Relaxed structures: InTaO4

In InTaO4, one In atom in 4 was replaced by Zn or Ge. All runs used one cell of 24 atoms, in which the atoms and the lattice relaxed.

InTaO4 (P2/c), relaxed in N12 (VASP):
{"group": "P2/c", "cell": {"a": 4.813, "b": 5.783, "c": 5.139, "beta": 91.15}, "sites": [["In", "2f", 0.5, 0.1771, 0.75], ["O", "4g", 0.213, 0.3963, 0.9359], ["O", "4g", 0.2598, 0.1215, 0.4001], ["Ta", "2e", 0, 0.3266, 0.25]]}

InTaO4 (P2/c), relaxed in r2SCAN+rVV10 (our DFT code):
{"group": "P2/c", "cell": {"a": 4.832, "b": 5.778, "c": 5.154, "beta": 91.3}, "sites": [["In", "2e", 0, 0.178, 0.75], ["O", "4g", 0.2407, 0.1186, 0.0988], ["O", "4g", 0.2846, 0.3979, 0.5629], ["Ta", "2f", 0.5, 0.3259, 0.25]]}

Zn substituting for In in InTaO4 (P2/c), 1 in 4, spin-polarized, relaxed in r2SCAN (our DFT code):
24
Lattice="-4.6825 0 -5.1461 4.9187 0 -5.1276 4.8006 -5.7964 0.0092" pbc="T T T"
Ta 2.607 -3.908 -8.985
In 0.218 -0.993 -8.914
O 3.858 -5.057 -8.146
O 3.612 -2.275 -8.051
O 1.53 -3.492 -7.377
O 1.333 -0.698 -7.136
Zn 4.948 -4.768 -6.412
Ta 2.587 -1.906 -6.404
O -1.038 -0.698 -5.706
O 3.791 -0.698 -5.589
O -1.235 -3.492 -5.465
O 3.568 -3.534 -5.478
O 1.48 -2.32 -4.803
O 6.285 -2.275 -4.773
O 6.039 -5.057 -4.678
O 1.261 -5.118 -4.63
In 0.077 -0.993 -3.928
Ta 2.489 -3.911 -3.848
O 3.717 -5.118 -3.066
O 3.498 -2.32 -2.893
O 1.41 -3.534 -2.218
O 1.187 -0.698 -2.107
In 4.83 -4.787 -1.275
Ta 2.391 -1.906 -1.292

Zn substituting for In in InTaO4 (P2/c), 1 in 4, spin-polarized, relaxed in PBEsol (our DFT code):
24
Lattice="-4.681 0 -5.1428 4.9082 0 -5.1163 4.7946 -5.7975 0.0133" pbc="T T T"
Ta 2.596 -3.91 -8.97
In 0.212 -0.989 -8.898
O 3.849 -5.055 -8.131
O 3.598 -2.278 -8.041
O 1.523 -3.489 -7.361
O 1.323 -0.696 -7.116
Zn 4.937 -4.769 -6.399
Ta 2.58 -1.915 -6.392
O -1.039 -0.696 -5.707
O 3.782 -0.7 -5.577
O -1.239 -3.489 -5.463
O 3.558 -3.531 -5.471
O 1.471 -2.324 -4.79
O 6.275 -2.278 -4.756
O 6.024 -5.055 -4.666
O 1.258 -5.12 -4.623
In 0.072 -0.989 -3.926
Ta 2.483 -3.903 -3.841
O 3.707 -5.12 -3.058
O 3.494 -2.324 -2.891
O 1.407 -3.531 -2.21
O 1.183 -0.7 -2.104
In 4.823 -4.791 -1.269
Ta 2.385 -1.915 -1.289

Zn substituting for In in InTaO4 (P2/c), 1 in 4, spin-polarized, relaxed in N12 (VASP):
24
Lattice="-4.6741 0 -5.1358 4.8842 0 -5.094 4.7792 -5.7907 0.0209" pbc="T T T"
Ta 2.573 -3.921 -8.941
In 0.194 -0.983 -8.88
O 3.817 -5.053 -8.132
O 3.564 -2.266 -8.014
O 1.522 -3.502 -7.326
O 1.306 -0.715 -7.103
Zn 4.91 -4.737 -6.373
Ta 2.553 -1.904 -6.366
O -1.044 -0.715 -5.684
O 3.765 -0.713 -5.571
O -1.259 -3.502 -5.461
O 3.527 -3.526 -5.447
O 1.463 -2.308 -4.769
O 6.257 -2.266 -4.731
O 1.246 -5.099 -4.605
O 6.004 -5.053 -4.614
In 0.068 -0.983 -3.907
Ta 2.468 -3.902 -3.826
O 3.691 -5.099 -3.047
O 3.474 -2.308 -2.882
O 1.41 -3.526 -2.205
O 1.172 -0.713 -2.081
In 4.805 -4.789 -1.258
Ta 2.383 -1.904 -1.285

Zn substituting for In in InTaO4 (P2/c), 1 in 4, spin-polarized, relaxed in r2SCAN+rVV10 (our DFT code):
24
Lattice="-4.6694 0 -5.1312 4.9035 0 -5.1115 4.7865 -5.7733 0.0099" pbc="T T T"
Ta 2.598 -3.893 -8.957
In 0.217 -0.996 -8.884
O 3.846 -5.042 -8.112
O 3.607 -2.273 -8.024
O 1.517 -3.468 -7.359
O 1.331 -0.681 -7.114
Zn 4.933 -4.752 -6.392
Ta 2.58 -1.892 -6.388
O -1.038 -0.681 -5.689
O 3.776 -0.684 -5.564
O 3.563 -3.52 -5.462
O -1.225 -3.468 -5.444
O 1.472 -2.319 -4.792
O 6.259 -2.273 -4.759
O 6.019 -5.042 -4.672
O 1.258 -5.109 -4.619
In 0.075 -0.996 -3.919
Ta 2.481 -3.902 -3.836
O 3.704 -5.109 -3.053
O 3.49 -2.319 -2.88
O 1.399 -3.52 -2.21
O 1.186 -0.684 -2.108
In 4.816 -4.762 -1.27
Ta 2.382 -1.892 -1.284

Zn substituting for In in InTaO4 (P2/c), 1 in 4, spin-polarized, relaxed in HSE06 (VASP):
24
Lattice="-4.6801 0 -5.1362 4.9339 0 -5.1338 4.807 -5.8034 0.0012" pbc="T T T"
Ta 2.626 -3.88 -8.986
In 0.237 -1 -8.919
O 3.877 -5.055 -8.157
O 3.627 -2.283 -8.048
O 1.551 -3.499 -7.374
O 1.347 -0.711 -7.145
Zn 4.966 -4.774 -6.418
Ta 2.593 -1.906 -6.406
O -1.03 -0.711 -5.693
O 3.805 -0.704 -5.594
O -1.234 -3.499 -5.463
O 3.567 -3.542 -5.48
O 1.499 -2.318 -4.802
O 6.304 -2.283 -4.787
O 6.054 -5.055 -4.678
O 1.265 -5.118 -4.628
Ta 2.499 -3.917 -3.851
In 0.08 -1 -3.918
O 3.733 -5.118 -3.073
O 3.499 -2.318 -2.9
O 1.43 -3.542 -2.221
O 1.192 -0.704 -2.107
In 4.839 -4.795 -1.283
Ta 2.405 -1.906 -1.295

Ge substituting for In in InTaO4 (P2/c), 1 in 4, spin-polarized, relaxed in r2SCAN (our DFT code):
24
Lattice="-4.6746 0 -5.1391 5.0006 0 -5.2028 4.8376 -5.7313 -0.0319" pbc="T T T"
Ta 2.704 -3.863 -9.065
In 0.309 -1.02 -9.043
O 3.959 -5.036 -8.228
O 3.677 -2.242 -8.103
O 1.594 -3.438 -7.476
O 1.341 -0.625 -7.181
Ge 5.041 -4.952 -6.496
Ta 2.653 -1.907 -6.447
O 3.852 -0.667 -5.694
O -0.933 -0.625 -5.746
O 3.594 -3.45 -5.518
O -1.187 -3.438 -5.452
O 1.505 -2.263 -4.855
O 6.406 -2.242 -4.889
O 6.123 -5.036 -4.763
O 1.305 -5.058 -4.669
Ta 2.541 -3.853 -3.894
In 0.098 -1.02 -3.885
O 3.777 -5.058 -3.119
O 3.577 -2.263 -2.934
O 1.488 -3.45 -2.27
O 1.23 -0.667 -2.094
In 4.878 -4.695 -1.325
Ta 2.43 -1.907 -1.341

Ge substituting for In in InTaO4 (P2/c), 1 in 4, spin-polarized, relaxed in PBEsol (our DFT code):
24
Lattice="-4.6811 0 -5.1463 4.9311 0 -5.1406 4.8061 -5.7517 0.0029" pbc="T T T"
Ta 2.622 -3.863 -9
In 0.232 -1.01 -8.967
O 3.872 -5.039 -8.151
O 3.619 -2.267 -8.047
O 1.527 -3.445 -7.405
O 1.309 -0.633 -7.141
Ge 4.962 -4.813 -6.426
Ta 2.574 -1.894 -6.414
O -0.996 -0.633 -5.718
O 3.786 -0.686 -5.62
O 3.586 -3.504 -5.497
O -1.214 -3.445 -5.454
O 1.479 -2.301 -4.812
O 6.306 -2.267 -4.806
O 6.052 -5.039 -4.702
O 1.267 -5.084 -4.639
Ta 2.497 -3.88 -3.856
In 0.081 -1.01 -3.891
O 3.727 -5.084 -3.074
O 3.515 -2.301 -2.901
O 1.408 -3.504 -2.215
O 1.208 -0.686 -2.092
In 4.837 -4.738 -1.283
Ta 2.42 -1.894 -1.298

Ge substituting for In in InTaO4 (P2/c), 1 in 4, spin-polarized, relaxed in N12 (VASP) (doubtful):
24
Lattice="-4.6688 0 -5.1325 4.889 0 -5.1003 4.7789 -5.745 0.0161" pbc="T T T"
Ta 2.582 -3.862 -8.946
In 0.198 -1.007 -8.917
O 3.828 -5.024 -8.107
O 3.575 -2.26 -8.002
O 1.509 -3.452 -7.352
O 1.287 -0.649 -7.109
Ge 4.917 -4.763 -6.379
Ta 2.537 -1.878 -6.383
O -1.012 -0.649 -5.682
O 3.75 -0.698 -5.585
O 3.56 -3.514 -5.463
O -1.233 -3.452 -5.439
O 1.472 -2.297 -4.782
O 6.259 -2.26 -4.756
O 6.005 -5.024 -4.652
O 1.246 -5.069 -4.609
In 0.078 -1.007 -3.874
Ta 2.472 -3.885 -3.829
O 3.698 -5.069 -3.05
O 3.472 -2.297 -2.876
O 1.384 -3.514 -2.195
O 1.194 -0.698 -2.073
In 4.806 -4.736 -1.263
Ta 2.407 -1.878 -1.276

Ge substituting for In in InTaO4 (P2/c), 1 in 4, spin-polarized, relaxed in r2SCAN+rVV10 (our DFT code):
24
Lattice="-4.6666 0 -5.1283 4.9772 0 -5.1785 4.8219 -5.7083 -0.0251" pbc="T T T"
Ta 2.683 -3.852 -9.031
In 0.295 -1.02 -9.003
O 3.937 -5.018 -8.19
O 3.662 -2.24 -8.07
O 1.571 -3.417 -7.449
O 1.331 -0.613 -7.154
Ge 5.016 -4.888 -6.467
Ta 2.632 -1.888 -6.426
O 3.829 -0.658 -5.659
O -0.943 -0.613 -5.729
O 3.589 -3.447 -5.502
O -1.183 -3.417 -5.434
O 6.37 -2.24 -4.863
O 1.494 -2.266 -4.838
O 1.297 -5.052 -4.656
O 6.095 -5.018 -4.744
Ta 2.527 -3.848 -3.878
In 0.094 -1.02 -3.88
O 3.758 -5.052 -3.099
O 3.561 -2.266 -2.917
O 1.466 -3.447 -2.253
O 1.226 -0.658 -2.096
In 4.861 -4.675 -1.313
Ta 2.423 -1.888 -1.329
